Trigonal Sr3MnFeO6 from first principles

The starting structure is that of Sr3CoZnO6 (R-3c), with Co replaced by Mn, and Zn replaced by Fe.

VASP relaxed the atoms and the lattice in PBE+U, with PBE PAW potentials (O, Mn_pv, Fe_pv, Sr_sv), a 520 eV cutoff, Gaussian smearing of 0.05 eV, U = 3.9 eV on Mn d, U = 5.3 eV on Fe d and 4×4×4 k-points along the computed cell's own vectors. r2SCAN was run once at that geometry, with no U, from the same starting spins. The spins are collinear and spin–orbit coupling is left out, so no moment has an orbital part. An atom's moment is the part within a sphere round it, so the atoms' moments needn't add up to the cell's. In a test, such moments on V to Ni lay typically 0.2 to 0.4 μB from measured ordered moments. In a test, a search of spin orders like the one below ended with antiparallel spins for three in four known antiferromagnets, and with parallel ones for seven in eight ferromagnets.

Computing times, on virtual CPUs of a shared Intel Xeon server
Method | k-points | Work | Runs | Total CPU time
PBE+U (VASP) | 4×4×4 | 1 cell of 22 atoms, relaxed | 4 | 96 min
r2SCAN (VASP) | 4×4×4 | 1 cell of 22 atoms, fixed geometry | 1 | 52 min
A total includes any relaxation, mostly from another method's geometry, and further runs for band edges, spin states, other properties or references, whose cells and meshes can differ.

The PBE+U formation energy is against the pure elements, each relaxed by the same method but with no U on Mn or Fe. It includes the fitted corrections of Wang et al. (2021) that the Materials Project uses: −0.687 eV for each O, −1.668 eV for each Mn and −2.256 eV for each Fe. In a test on known compounds, such values lay typically 0.05 eV per atom from measured enthalpies, and over 0.18 in one case of ten. It doesn't show whether the crystal is stable against other compounds.

Property | Method and value
Net spin moment of the 22-atom cell | PBE+U gives 14.00 μB, r2SCAN gives 13.99 μB
Formation energy | PBE+U gives −2.584 eV/atom
Volume | PBE+U gives 13.59 Å³ per atom

In PBE+U the state given has parallel spins, and a gap at the computed k-points. Its spins started with sizes of 5 μB on Mn and 5 μB on Fe. The crystal was first relaxed from a start with parallel spins, and two other patterns of signs were then tried at that geometry. The first state is the one given. The nearest other had antiparallel spins that don't cancel, with a net moment of 6.00 μB for this cell, and lay 4 meV per atom of Fe or Mn above it. So small a difference leaves the true order open. The relaxation kept the symmetry of the atoms and their starting spins. Any distortions of under 0.02 Å were then averaged out.

The crystal is trigonal (R-3c). Its 22-atom cell in JSON:
{"lattice_angstrom": [[4.8594, 2.8056, 3.6562], [-4.8594, 2.8056, 3.6562], [0.0, -5.6112, 3.6562]], "species": ["O", "O", "O", "O", "O", "O", "O", "O", "O", "O", "O", "O", "Mn", "Mn", "Fe", "Fe", "Sr", "Sr", "Sr", "Sr", "Sr", "Sr"], "fractional": [[0.5417, 0.4133, 0.2221], [0.2221, 0.5417, 0.4133], [0.4133, 0.2221, 0.5417], [0.0418, 0.7221, 0.9133], [0.9133, 0.0418, 0.7221], [0.7221, 0.9133, 0.0418], [0.4582, 0.5867, 0.7779], [0.7779, 0.4582, 0.5867], [0.5867, 0.7779, 0.4582], [0.9582, 0.2779, 0.0867], [0.0867, 0.9582, 0.2779], [0.2779, 0.0867, 0.9582], [0.5, 0.5, 0.5], [0.0, 0.0, 0.0], [0.25, 0.25, 0.25], [0.75, 0.75, 0.75], [0.6116, 0.25, 0.8884], [0.8884, 0.6116, 0.25], [0.25, 0.8884, 0.6116], [0.1116, 0.3884, 0.75], [0.75, 0.1116, 0.3884], [0.3884, 0.75, 0.1116]]}

Spin moments in μB, in the same order of atoms:
PBE+U: 0.00 0.00 0.00 0.00 0.00 0.00 0.00 0.00 0.00 0.00 0.00 0.00 3.08 3.08 3.76 3.76 0.00 0.00 0.00 0.00 0.00 0.00
r2SCAN: 0.06 0.06 0.06 0.06 0.06 0.06 0.06 0.06 0.06 0.06 0.06 0.06 2.72 2.72 3.72 3.72 0.00 0.00 0.00 0.00 0.00 0.00